Trigonal Ga4Al3BN4As4 from first principles

Ga4Al3BN4As4 was modelled from GaAlNP (P3m1; itself made from GaN by substitution) by replacing P by As, then replacing 25% of the Al by B in an ordered pattern.

Structure relaxed by PBEsol in the program Quantum ESPRESSO. Relaxed separately: the machine-learned potential PET-OMat-S.

Computing times, on virtual CPUs of a shared server
Method | k-points | One run
PBEsol (Quantum ESPRESSO) | 5×5×5 | 2.2 min on 6 CPUs
r2SCAN+rVV10 (VASP) | 5×5×5 | not given
PET-OMat-S | n/a | under 1 s on 1 CPU
One run is the wall time to compute the 16-atom cell from scratch, at fixed geometry with those k-points, plus any analysis of its bands, orbitals and charges, which differs between methods.

The density of states is a broadened average over interpolated bands, and can be 20% or more from the value at the Fermi level itself.

The crystal is trigonal (P3m1). Its primitive cell in extended XYZ format, in Å:
16
Lattice="0 0 -5.8103 0 -7.0306 0 -6.0887 -3.5153 0" pbc="T T T"
N 0 0 -1.035
N -3.051 -8.776 -0.719
N -6.075 -7.031 -0.719
N -3.051 -5.285 -0.719
B 0 0 -2.596
Al -3.058 -8.764 -2.59
Al -6.061 -7.031 -2.59
Al -3.058 -5.297 -2.59
As -5.173 -8.961 -3.601
As -1.83 -7.031 -3.601
As -5.173 -5.1 -3.601
As -2.03 -3.515 -3.673
Ga -5.091 -8.818 -0.256
Ga -1.995 -7.031 -0.256
Ga -5.091 -5.243 -0.256
Ga -2.03 -3.515 -0.251

Formation energy (eV/atom): PBEsol gives −0.230, PET-OMat-S gives −0.223
Volume per atom (Å³): PBEsol gives 15.55, PET-OMat-S gives 16.08
Bulk modulus (GPa): PET-OMat-S gives 95
Density of states within 0.4 eV of E_F (states/eV per atom): PBEsol gives 0.12

It has no band gap in PBEsol.

At 0 K, PET-OMat-S finds no imaginary vibration in a supercell of 32 atoms. Its PBEsol energy of mixing from GaAlNAs and GaBNAs in the P3m1 structure is +34 meV/atom.